Orthorhombic MgAu2SiS4 from first principles

This crystal was derived from MgCu2SiS4 (Pmn21) by replacing Cu by Au.

How was it computed?
We optimised the atoms and lattice with plane-wave PBE in our DFT code, keeping the symmetry. We then ran the hybrid PBE0 (VASP) on the result. For comparison we relaxed it with the machine-learned potential PET-OMat-S.

Computing times, on virtual CPUs of a shared Intel Xeon (Granite Rapids) server
Method | k-points | One run
PBE (our DFT code) | 3×4×4 | 4.6 min on 1 CPU
r2SCAN+D4 (our DFT code) | 3×4×4 | 2 min on 1 CPU
PBE0 (VASP) | 2×2×2 | not given
PET-OMat-S | n/a | under 1 s on 1 CPU
One run is the wall time to compute the 16-atom cell from scratch, at fixed geometry with those k-points, plus any analysis of its bands, orbitals and charges, which differs between methods.

An atom moved by 0.9 Å as the cell relaxed, so its bonds may not be those that it was built with. The formation energy's elemental references include the S8 molecule.

What does the calculation predict?
Band gap (eV): PBE gives 1.77, PBE0 gives 3.49
Formation energy (eV/atom): PBE gives −0.547, PET-OMat-S gives −0.554
Volume per atom (Å³): PBE gives 23.39, PET-OMat-S gives 23.44
Bulk modulus (GPa): PBE gives 12, PET-OMat-S gives 12

In PBE the gap is indirect; the valence edge is mainly S p and Au d. LDA in the program VASP disagrees on the volume per atom, giving 20.08 Å³. r2SCAN+D4 in our DFT code disagrees on the volume per atom, giving 21.31 Å³.

What is known of its stability?
At 0 K, PBE finds no imaginary vibration at the zone centre.

Where are the atoms?
The crystal is orthorhombic (Pmn21). Its primitive cell in extended XYZ format, in Å:
16
Lattice="7.7359 0 0 0 7.5052 0 0 0 6.446" pbc="T T T"
Mg 3.868 4.78 6.011
Mg 0 2.725 2.788
Si 3.868 2.379 3.162
Si 0 5.126 6.385
S 5.626 1.278 2.557
S 2.11 1.278 2.557
S 5.978 6.228 5.78
S 1.758 6.228 5.78
S 3.868 2.413 5.288
S 0 5.092 2.065
S 3.868 4.358 2.17
S 0 3.147 5.393
Au 6.193 2.062 0.423
Au 1.543 2.062 0.423
Au 5.411 5.444 3.646
Au 2.325 5.444 3.646